Trigonal Na2Mn3TaO8 from first principles

This crystal was modelled from Li2Mn3VO8 (R-3m) by replacing Li by Na, then replacing V by Ta.

Structure relaxed by PBEsol in the program Quantum ESPRESSO. Also run on that structure: RPBE+U (VASP; U = 3.1 eV on V d, U = 3.9 eV on Mn d). Relaxed separately: the machine-learned potential MACE-MPA-0.

Computing times, on virtual CPUs of a shared server
Method | k-points | One run
PBEsol (Quantum ESPRESSO) | 6×6×6 | 2.4 min on 16 CPUs
RPBE+U (VASP) | 6×6×6 | not given
r2SCAN (VASP) | 6×6×6 | not given
MACE-MPA-0 | n/a | under 1 s on 1 CPU
One run is the wall time to compute the 14-atom cell from scratch, at fixed geometry with those k-points, plus any analysis of its bands, orbitals and charges, which differs between methods.

A machine-learned potential finds that this structure, once disturbed, distorts and gains at least 61 meV per atom. The density of states is a broadened average over interpolated bands, and can be 20% or more from the value at the Fermi level itself. PBEsol often misses the gap of magnetic compounds like this one. The formation energy's elemental references include antiferromagnetic fcc Mn. Bulk Na2Mn3TaO8 was computed with parallel spins. At its relaxed geometry under PBEsol, one antiparallel start ends about 50 meV per magnetic atom lower, so the moment, gap and stability given are not the ground state's.

data_Na2Mn3TaO8
_symmetry_space_group_name_H-M 'R-3m'
_symmetry_Int_Tables_number 166
_cell_length_a 6.16
_cell_length_b 6.16
_cell_length_c 15.13
_cell_angle_alpha 90
_cell_angle_beta 90
_cell_angle_gamma 120
loop_
_atom_site_label
_atom_site_fract_x
_atom_site_fract_y
_atom_site_fract_z
Na1 0 0 0.1308
O1 0 0 0.2766
O2 0.1903 0.3805 0.0814
Ta1 0 0 0.5
Mn1 0 0.5 0

Formation energy (eV/atom): PBEsol gives −1.939
Spin moment per atom (μB): PBEsol gives 0.86, RPBE+U gives 0.86
Volume per atom (Å³): PBEsol gives 11.84, MACE-MPA-0 gives 12.67
Density of states within 0.4 eV of E_F (states/eV per atom): PBEsol gives 0.45, RPBE+U gives 0.24

It has no band gap in PBEsol, and the states at the Fermi level are mainly Mn d and O p.

At 0 K, MACE-MPA-0 finds it unstable, with imaginary vibration at the zone centre (down to 322i cm⁻¹).